Tl2Ga2S3Se (P3m1)

Tl2Ga2S3Se was derived from In2Ga2S3Se (P3m1; itself made from GaS by substitution) by replacing In by Tl.

We optimised the atoms and lattice with plane-wave PBE+D3(BJ) in VASP, keeping the symmetry.

Computing times, on virtual CPUs of a shared server
Method | k-points | One run
PBE+D3(BJ) (VASP) | 11×11×2 | 2.9 min on 1 CPU
revTPSS (VASP) | 11×11×2 | 11 min on 1 CPU
One run is the wall time to compute the 8-atom cell from scratch, at fixed geometry with those k-points, plus any analysis of its bands, orbitals and charges, which differs between methods.

The formation energy's elemental references include the S8 molecule.

The crystal is trigonal, P3m1 (No. 156), with a = 3.802 Å, c = 15.942 Å. Its sites are S 1a (0, 0, 0.1028), 1b (1/3, 2/3, 0.5955), 1a (0, 0, 0.4143); Ga 1a (0, 0, 0.6561), 1b (1/3, 2/3, 0.1637); Se 1b (1/3, 2/3, 0.9174); Tl 1b (1/3, 2/3, 0.3291), 1a (0, 0, 0.8211).

Method | Formation energy (eV/atom) | Volume per atom (Å³)
PBE+D3(BJ) | −0.369 | 24.95

It has no band gap in PBE+D3(BJ).